Relaxed structures: In3AlGaPAs4

Biaxial strain was applied to In3AlGaPAs4 in the (100) plane. Positive strain is tensile. Indices refer to the conventional cell of the ordered crystal (C2). The atoms and the rest of the lattice relaxed, so that the only stress is the imposed one.

In3AlGaPAs4 (C2), -1.5% biaxial strain in the (100) plane, relaxed in HSE06 (VASP):
{"group": "C2", "cell": {"a": 5.953, "b": 29.079, "c": 5.776, "beta": 90.14}, "sites": [["Al", "2a", 0, 0.0014, 0], ["Al", "2b", 0, 0.3014, 0.5], ["As", "4c", 0.2492, 0.9554, 0.7509], ["As", "4c", 0.2495, 0.3475, 0.7494], ["As", "4c", 0.2497, 0.148, 0.7501], ["As", "4c", 0.2498, 0.2556, 0.2507], ["Ga", "2a", 0, 0.8015, 0], ["Ga", "2b", 0, 0.5009, 0.5], ["In", "2a", 0, 0.2015, 0], ["In", "2a", 0, 0.4014, 0], ["In", "2a", 0, 0.5944, 0], ["In", "2b", 0, 0.0943, 0.5], ["In", "2b", 0, 0.7013, 0.5], ["In", "2b", 0, 0.9014, 0.5], ["P", "4c", 0.25, 0.0438, 0.2497]]}

In3AlGaPAs4 (C2), -1.5% biaxial strain in the (100) plane, relaxed in PBEsol (Quantum ESPRESSO):
{"group": "C2", "cell": {"a": 5.958, "b": 29.005, "c": 5.778, "beta": 90.14}, "sites": [["Al", "2a", 0, 0.8015, 0], ["Al", "2b", 0, 0.5015, 0.5], ["As", "4c", 0.2494, 0.6478, 0.2501], ["As", "4c", 0.2497, 0.2556, 0.2496], ["As", "4c", 0.2498, 0.3475, 0.7501], ["As", "4c", 0.2499, 0.4556, 0.2505], ["Ga", "2a", 0, 0.0011, 0], ["Ga", "2b", 0, 0.3015, 0.5], ["In", "2a", 0, 0.2012, 0], ["In", "2a", 0, 0.4016, 0], ["In", "2a", 0, 0.594, 0], ["In", "2b", 0, 0.0941, 0.5], ["In", "2b", 0, 0.7015, 0.5], ["In", "2b", 0, 0.9015, 0.5], ["P", "4c", 0.2494, 0.0436, 0.2498]]}

In3AlGaPAs4 (C2), -1.5% biaxial strain in the (100) plane, relaxed in r2SCAN (VASP):
{"group": "C2", "cell": {"a": 5.966, "b": 29.119, "c": 5.789, "beta": 90.15}, "sites": [["Al", "2a", 0, 0.0013, 0], ["Al", "2b", 0, 0.3015, 0.5], ["As", "4c", 0.2494, 0.9556, 0.7506], ["As", "4c", 0.2494, 0.148, 0.7502], ["As", "4c", 0.2496, 0.3474, 0.7497], ["As", "4c", 0.2499, 0.7558, 0.7492], ["Ga", "2a", 0, 0.8015, 0], ["Ga", "2b", 0, 0.5009, 0.5], ["In", "2a", 0, 0.2017, 0], ["In", "2a", 0, 0.4015, 0], ["In", "2a", 0, 0.5943, 0], ["In", "2b", 0, 0.0941, 0.5], ["In", "2b", 0, 0.7013, 0.5], ["In", "2b", 0, 0.9014, 0.5], ["P", "4c", 0.2498, 0.5435, 0.7503]]}

In3AlGaPAs4 (C2), -3% biaxial strain in the (100) plane, relaxed in PBEsol (Quantum ESPRESSO):
{"group": "C2", "cell": {"a": 6.049, "b": 28.563, "c": 5.69, "beta": 90.14}, "sites": [["Al", "2a", 0, 0.8016, 0], ["Al", "2b", 0, 0.5016, 0.5], ["As", "4c", 0.249, 0.3475, 0.7508], ["As", "4c", 0.2494, 0.9558, 0.7488], ["As", "4c", 0.2495, 0.6478, 0.2501], ["As", "4c", 0.2498, 0.2557, 0.2496], ["Ga", "2a", 0, 0.0011, 0], ["Ga", "2b", 0, 0.3015, 0.5], ["In", "2a", 0, 0.2013, 0], ["In", "2a", 0, 0.402, 0], ["In", "2a", 0, 0.5938, 0], ["In", "2b", 0, 0.094, 0.5], ["In", "2b", 0, 0.7015, 0.5], ["In", "2b", 0, 0.9012, 0.5], ["P", "4c", 0.2494, 0.0435, 0.2498]]}

In3AlGaPAs4 (C2), -3% biaxial strain in the (100) plane, relaxed in r2SCAN (VASP):
{"group": "C2", "cell": {"a": 6.053, "b": 28.676, "c": 5.701, "beta": 90.15}, "sites": [["Al", "2a", 0, 0.0013, 0], ["Al", "2b", 0, 0.3016, 0.5], ["As", "4c", 0.2495, 0.1479, 0.7501], ["As", "4c", 0.2498, 0.8473, 0.2507], ["As", "4c", 0.2499, 0.7559, 0.7492], ["As", "4c", 0.2499, 0.9557, 0.7511], ["Ga", "2a", 0, 0.8015, 0], ["Ga", "2b", 0, 0.5009, 0.5], ["In", "2a", 0, 0.2017, 0], ["In", "2a", 0, 0.4013, 0], ["In", "2a", 0, 0.5942, 0], ["In", "2b", 0, 0.094, 0.5], ["In", "2b", 0, 0.7014, 0.5], ["In", "2b", 0, 0.9016, 0.5], ["P", "4c", 0.2497, 0.5434, 0.7503]]}

In3AlGaPAs4 (C2), -4.5% biaxial strain in the (100) plane, relaxed in HSE06 (VASP):
{"group": "C2", "cell": {"a": 6.138, "b": 28.194, "c": 5.6, "beta": 90.15}, "sites": [["Al", "2a", 0, 0.0014, 0], ["Al", "2b", 0, 0.3015, 0.5], ["As", "4c", 0.2496, 0.1479, 0.7501], ["As", "4c", 0.2497, 0.8474, 0.2513], ["As", "4c", 0.2499, 0.7558, 0.7491], ["As", "4c", 0.25, 0.4557, 0.2484], ["Ga", "2a", 0, 0.8015, 0], ["Ga", "2b", 0, 0.5009, 0.5], ["In", "2a", 0, 0.2016, 0], ["In", "2a", 0, 0.4012, 0], ["In", "2a", 0, 0.5941, 0], ["In", "2b", 0, 0.094, 0.5], ["In", "2b", 0, 0.7014, 0.5], ["In", "2b", 0, 0.9018, 0.5], ["P", "4c", 0.2498, 0.5434, 0.7504]]}

In3AlGaPAs4 (C2), -4.5% biaxial strain in the (100) plane, relaxed in PBEsol (Quantum ESPRESSO):
{"group": "C2", "cell": {"a": 6.137, "b": 28.121, "c": 5.602, "beta": 90.15}, "sites": [["Al", "2a", 0, 0.0016, 0], ["Al", "2b", 0, 0.3016, 0.5], ["As", "4c", 0.249, 0.8474, 0.251], ["As", "4c", 0.249, 0.1477, 0.7502], ["As", "4c", 0.2493, 0.7559, 0.7492], ["As", "4c", 0.2494, 0.4559, 0.2486], ["Ga", "2a", 0, 0.8016, 0], ["Ga", "2b", 0, 0.5011, 0.5], ["In", "2a", 0, 0.2017, 0], ["In", "2a", 0, 0.4012, 0], ["In", "2a", 0, 0.5939, 0], ["In", "2b", 0, 0.0936, 0.5], ["In", "2b", 0, 0.7011, 0.5], ["In", "2b", 0, 0.902, 0.5], ["P", "4c", 0.249, 0.5433, 0.75]]}

In3AlGaPAs4 (C2), -4.5% biaxial strain in the (100) plane, relaxed in r2SCAN (VASP):
{"group": "C2", "cell": {"a": 6.138, "b": 28.232, "c": 5.613, "beta": 90.15}, "sites": [["Al", "2a", 0, 0.8015, 0], ["Al", "2b", 0, 0.5013, 0.5], ["As", "4c", 0.2495, 0.6479, 0.2501], ["As", "4c", 0.2496, 0.3473, 0.7511], ["As", "4c", 0.2497, 0.256, 0.2492], ["As", "4c", 0.2498, 0.9558, 0.7487], ["Ga", "2a", 0, 0.001, 0], ["Ga", "2b", 0, 0.3016, 0.5], ["In", "2a", 0, 0.2014, 0], ["In", "2a", 0, 0.4018, 0], ["In", "2a", 0, 0.5938, 0], ["In", "2b", 0, 0.094, 0.5], ["In", "2b", 0, 0.7017, 0.5], ["In", "2b", 0, 0.9012, 0.5], ["P", "4c", 0.2497, 0.0432, 0.2504]]}

In3AlGaPAs4 (C2), -4.5% biaxial strain in the (100) plane, other dimensions held, relaxed in HSE06 (VASP):
{"group": "C2", "cell": {"a": 5.864, "b": 28.194, "c": 5.6, "beta": 90.13}, "sites": [["Al", "2a", 0, 0.0014, 0], ["Al", "2b", 0, 0.3015, 0.5], ["As", "4c", 0.2494, 0.1479, 0.7502], ["As", "4c", 0.2495, 0.9557, 0.7512], ["As", "4c", 0.2498, 0.756, 0.7492], ["As", "4c", 0.2498, 0.3473, 0.7492], ["Ga", "2a", 0, 0.8016, 0], ["Ga", "2b", 0, 0.5009, 0.5], ["In", "2a", 0, 0.2017, 0], ["In", "2a", 0, 0.4014, 0], ["In", "2a", 0, 0.5941, 0], ["In", "2b", 0, 0.0939, 0.5], ["In", "2b", 0, 0.7014, 0.5], ["In", "2b", 0, 0.9016, 0.5], ["P", "4c", 0.2496, 0.5433, 0.7501]]}

In3AlGaPAs4 (C2), -4.5% biaxial strain in the (100) plane, other dimensions held, relaxed in PBEsol (Quantum ESPRESSO):
{"group": "C2", "cell": {"a": 5.866, "b": 28.121, "c": 5.602, "beta": 90.14}, "sites": [["Al", "2a", 0, 0.8016, 0], ["Al", "2b", 0, 0.5017, 0.5], ["As", "4c", 0.2488, 0.6478, 0.2503], ["As", "4c", 0.2491, 0.256, 0.2493], ["As", "4c", 0.2495, 0.3474, 0.7505], ["As", "4c", 0.25, 0.9559, 0.749], ["Ga", "2a", 0, 0.001, 0], ["Ga", "2b", 0, 0.3016, 0.5], ["In", "2a", 0, 0.2011, 0], ["In", "2a", 0, 0.4018, 0], ["In", "2a", 0, 0.5935, 0], ["In", "2b", 0, 0.0939, 0.5], ["In", "2b", 0, 0.7018, 0.5], ["In", "2b", 0, 0.9014, 0.5], ["P", "4c", 0.2487, 0.0432, 0.2496]]}

In3AlGaPAs4 (C2), -4.5% biaxial strain in the (100) plane, other dimensions held, relaxed in r2SCAN (VASP):
{"group": "C2", "cell": {"a": 5.877, "b": 28.232, "c": 5.613, "beta": 90.14}, "sites": [["Al", "2a", 0, 0.0014, 0], ["Al", "2b", 0, 0.3016, 0.5], ["As", "4c", 0.2491, 0.1479, 0.7503], ["As", "4c", 0.2495, 0.7562, 0.7491], ["As", "4c", 0.2498, 0.9558, 0.751], ["As", "4c", 0.2499, 0.8472, 0.2507], ["Ga", "2a", 0, 0.8016, 0], ["Ga", "2b", 0, 0.5009, 0.5], ["In", "2a", 0, 0.2019, 0], ["In", "2a", 0, 0.4013, 0], ["In", "2a", 0, 0.594, 0], ["In", "2b", 0, 0.0938, 0.5], ["In", "2b", 0, 0.7014, 0.5], ["In", "2b", 0, 0.9016, 0.5], ["P", "4c", 0.2494, 0.5431, 0.75]]}
